Crystal record: CrPdCuAs (I41/amd)

The starting structure is that of TiCu2P (I41/amd), with Ti replaced by Cr, the Cu on one of its sites replaced by Pd, and P replaced by As.

Method
VASP relaxed the atoms and the lattice in PBE, with PBE PAW potentials (Cr_pv, Cu, As, Pd), a 520 eV cutoff, Gaussian smearing of 0.1 eV and 7×7×7 k-points along the computed cell's own vectors. The spins are collinear and spin–orbit coupling is left out, so no moment has an orbital part. An atom's moment is the part within a sphere round it, so the atoms' moments needn't add up to the cell's. In a test, such moments on V to Ni lay typically 0.2 to 0.4 μB from measured ordered moments. In a test, a search of spin orders like the one below ended with antiparallel spins for three in four known antiferromagnets, and with parallel ones for seven in eight ferromagnets.

Computing times, on virtual CPUs of a shared Intel Xeon server
Method | k-points | Work | Runs | Total CPU time
PBE (VASP) | 7×7×7 | 1 cell of 16 atoms, relaxed | 5 | 3.9 h
A total includes any relaxation, mostly from another method's geometry, and further runs for band edges, spin states, other properties or references, whose cells and meshes can differ.

The PBE formation energy is against the pure elements, each relaxed by the same method, and has no fitted corrections. In a test on known compounds, such values lay typically 0.05 eV per atom from measured enthalpies, and over 0.18 in one case of ten. It doesn't show whether the crystal is stable against other compounds.

Results
Property | Method and value
Net spin moment of the 16-atom cell | PBE gives 10.96 μB
Formation energy | PBE gives −0.117 eV/atom
Volume | PBE gives 14.59 Å³ per atom

In PBE the state given has parallel spins, and no gap or one of under 0.1 eV. Its spins started with sizes of 3 μB on Cr. The crystal was first relaxed from a start with parallel spins, and two other patterns of signs were then tried at that geometry. The first state is the one given. The nearest other had antiparallel spins that cancel, and lay 26 meV per atom of Cr above it. An order that wasn't tried may lie lower. The relaxation kept the symmetry of the atoms and their starting spins. Any distortions of under 0.02 Å were then averaged out.

Structure
The crystal is tetragonal (I41/amd). Its 16-atom cell in JSON:
{"lattice_angstrom": [[0.0, -3.6901, 0.0], [-3.6901, 0.0, 0.0], [1.845, -1.845, -17.1485]], "species": ["Cr", "Cr", "Cr", "Cr", "Cu", "Cu", "Cu", "Cu", "As", "As", "As", "As", "Pd", "Pd", "Pd", "Pd"], "fractional": [[0.0291, 0.4709, 0.9419], [0.4709, 0.0291, 0.0581], [0.2791, 0.7209, 0.4419], [0.7209, 0.2791, 0.5581], [0.6518, 0.8482, 0.6964], [0.0982, 0.9018, 0.8036], [0.9018, 0.0982, 0.1964], [0.8482, 0.6518, 0.3036], [0.5418, 0.9582, 0.9163], [0.2082, 0.7918, 0.5837], [0.9582, 0.5418, 0.0837], [0.7918, 0.2082, 0.4163], [0.4069, 0.5931, 0.1862], [0.3431, 0.1569, 0.3138], [0.5931, 0.4069, 0.8138], [0.1569, 0.3431, 0.6862]]}

Spin moments in μB, in the same order of atoms:
PBE: 2.84 2.84 2.84 2.84 0.00 0.00 0.00 0.00 −0.14 −0.14 −0.14 −0.14 −0.05 −0.05 −0.05 −0.05